Relaxed structures: InTe

Films of InTe with (110) faces were cut to different thicknesses. Each has the bulk's composition, and bare surfaces. The in-plane lattice was held at the bulk's, and all atoms relaxed.

The (110) surface of InTe (C2/m), 12.4 Å film, relaxed in PBEsol (VASP):
12
Lattice="4.7677 0.026 0 -2.1111 6.1588 0 0 0 24.1898" pbc="T T F"
Te 0.222 5.386 6.232
In -0.038 0.24 7.658
In 0.137 3.127 8.023
Te 2.528 4.13 9.457
Te 2.302 0.782 10.488
In -0.07 1.721 11.991
In 0.106 4.606 12.198
Te 2.5 5.571 13.702
Te 2.275 2.222 14.733
In -0.102 3.2 16.167
In 0.074 6.087 16.532
Te -0.187 0.941 17.958

The (110) surface of InTe (C2/m), 16.6 Å film, relaxed in PBEsol (VASP):
16
Lattice="4.7677 0.026 0 -2.1111 6.1588 0 0 0 28.3354" pbc="T T F"
Te 0.236 5.44 6.207
In -0.025 0.295 7.632
In 0.153 3.182 7.999
Te 2.543 4.186 9.431
Te 2.32 0.839 10.463
In -0.05 1.775 11.971
In 0.122 4.657 12.161
Te 2.518 5.622 13.67
Te 2.293 2.312 14.665
In -0.078 3.252 16.175
In 0.094 6.133 16.364
Te -0.166 0.911 17.873
Te 2.268 3.748 18.904
In -0.109 4.726 20.337
In 2.18 1.454 20.703
Te -0.192 2.468 22.128
